Relaxed structures: Cu2ZnGeTe4

In Cu2ZnGeTe4, one Ge atom in 5 was replaced by Rh or Re. All runs used one cell of 40 atoms, in which the atoms and the lattice relaxed.

Cu2ZnGeTe4 (I-42m), relaxed in r2SCAN+D3(BJ)-ATM:
{"group": "I-42m", "cell": {"a": 5.992, "c": 11.954}, "sites": [["Cu", "4d", 0, 0.5, 0.25], ["Ge", "2b", 0, 0, 0.5], ["Te", "8i", 0.2498, 0.2498, 0.6326], ["Zn", "2a", 0, 0, 0]]}

Rh substituting for Ge in Cu2ZnGeTe4 (I-42m), 1 in 5, relaxed in r2SCAN:
{"group": "I-4", "cell": {"a": 13.437, "c": 11.945}, "sites": [["Cu", "2c", 0, 0.5, 0.25], ["Cu", "2d", 0, 0.5, 0.75], ["Cu", "8g", 0.0969, 0.2002, 0.7485], ["Cu", "8g", 0.1026, 0.1995, 0.2504], ["Ge", "8g", 0.0998, 0.7005, 0.0006], ["Rh", "2b", 0, 0, 0.5], ["Te", "8g", 0.0489, 0.8562, 0.6286], ["Te", "8g", 0.0494, 0.3495, 0.8674], ["Te", "8g", 0.0499, 0.8494, 0.1338], ["Te", "8g", 0.0508, 0.3497, 0.3683], ["Te", "8g", 0.2485, 0.2502, 0.6322], ["Zn", "2a", 0, 0, 0], ["Zn", "8g", 0.0992, 0.7028, 0.5034]]}

Rh substituting for Ge in Cu2ZnGeTe4 (I-42m), 1 in 5, relaxed in PBEsol:
{"group": "I-4", "cell": {"a": 13.348, "c": 11.825}, "sites": [["Cu", "2c", 0, 0.5, 0.25], ["Cu", "2d", 0, 0.5, 0.75], ["Cu", "8g", 0.0965, 0.1997, 0.7487], ["Cu", "8g", 0.1024, 0.2001, 0.2502], ["Ge", "8g", 0.0999, 0.7005, 0.0007], ["Rh", "2b", 0, 0, 0.5], ["Te", "8g", 0.0492, 0.8505, 0.1352], ["Te", "8g", 0.0493, 0.8567, 0.6289], ["Te", "8g", 0.0493, 0.3494, 0.3675], ["Te", "8g", 0.0503, 0.3497, 0.8657], ["Te", "8g", 0.2484, 0.249, 0.6339], ["Zn", "2a", 0, 0, 0], ["Zn", "8g", 0.0998, 0.7025, 0.5036]]}

Rh substituting for Ge in Cu2ZnGeTe4 (I-42m), 1 in 5, relaxed in r2SCAN+D3(BJ)-ATM:
{"group": "I-4", "cell": {"a": 13.371, "c": 11.891}, "sites": [["Cu", "2c", 0, 0.5, 0.25], ["Cu", "2d", 0, 0.5, 0.75], ["Cu", "8g", 0.0969, 0.2002, 0.7486], ["Cu", "8g", 0.1026, 0.1996, 0.2502], ["Ge", "8g", 0.0998, 0.7005, 0.0006], ["Rh", "2b", 0, 0, 0.5], ["Te", "8g", 0.049, 0.856, 0.6289], ["Te", "8g", 0.0496, 0.3496, 0.8674], ["Te", "8g", 0.0498, 0.8495, 0.1338], ["Te", "8g", 0.0506, 0.3497, 0.3683], ["Te", "8g", 0.2484, 0.2499, 0.6321], ["Zn", "2a", 0, 0, 0], ["Zn", "8g", 0.0991, 0.7028, 0.5034]]}

Re substituting for Ge in Cu2ZnGeTe4 (I-42m), 1 in 5, relaxed in r2SCAN:
{"group": "I-4", "cell": {"a": 13.454, "c": 11.98}, "sites": [["Cu", "2c", 0, 0.5, 0.25], ["Cu", "2d", 0, 0.5, 0.75], ["Cu", "8g", 0.0983, 0.1998, 0.7506], ["Cu", "8g", 0.1015, 0.2016, 0.2491], ["Ge", "8g", 0.1001, 0.7003, 0.0004], ["Re", "2b", 0, 0, 0.5], ["Te", "8g", 0.0486, 0.3494, 0.8672], ["Te", "8g", 0.0495, 0.8554, 0.6274], ["Te", "8g", 0.0496, 0.8497, 0.1329], ["Te", "8g", 0.0501, 0.3499, 0.3684], ["Te", "8g", 0.2479, 0.2501, 0.6326], ["Zn", "2a", 0, 0, 0], ["Zn", "8g", 0.1007, 0.7001, 0.5022]]}

Re substituting for Ge in Cu2ZnGeTe4 (I-42m), 1 in 5, relaxed in PBEsol:
{"group": "I-4", "cell": {"a": 13.372, "c": 11.871}, "sites": [["Cu", "2c", 0, 0.5, 0.25], ["Cu", "2d", 0, 0.5, 0.75], ["Cu", "8g", 0.0974, 0.1985, 0.7507], ["Cu", "8g", 0.1019, 0.2031, 0.2484], ["Ge", "8g", 0.0999, 0.7003, 0.0006], ["Re", "2b", 0, 0, 0.5], ["Te", "8g", 0.0479, 0.3495, 0.368], ["Te", "8g", 0.0483, 0.851, 0.1341], ["Te", "8g", 0.0494, 0.3493, 0.8648], ["Te", "8g", 0.0508, 0.8562, 0.6278], ["Te", "8g", 0.2471, 0.2486, 0.6342], ["Zn", "2a", 0, 0, 0], ["Zn", "8g", 0.1018, 0.6997, 0.5026]]}

Re substituting for Ge in Cu2ZnGeTe4 (I-42m), 1 in 5, relaxed in r2SCAN+D3(BJ)-ATM:
{"group": "I-4", "cell": {"a": 13.385, "c": 11.92}, "sites": [["Cu", "2c", 0, 0.5, 0.25], ["Cu", "2d", 0, 0.5, 0.75], ["Cu", "8g", 0.0982, 0.1999, 0.7506], ["Cu", "8g", 0.1017, 0.2014, 0.2491], ["Ge", "8g", 0.1003, 0.7004, 0.0004], ["Re", "2b", 0, 0, 0.5], ["Te", "8g", 0.0485, 0.3494, 0.8674], ["Te", "8g", 0.0495, 0.855, 0.628], ["Te", "8g", 0.0495, 0.8496, 0.1329], ["Te", "8g", 0.0502, 0.3498, 0.3684], ["Te", "8g", 0.2479, 0.2498, 0.6325], ["Zn", "2a", 0, 0, 0], ["Zn", "8g", 0.1004, 0.7001, 0.5024]]}
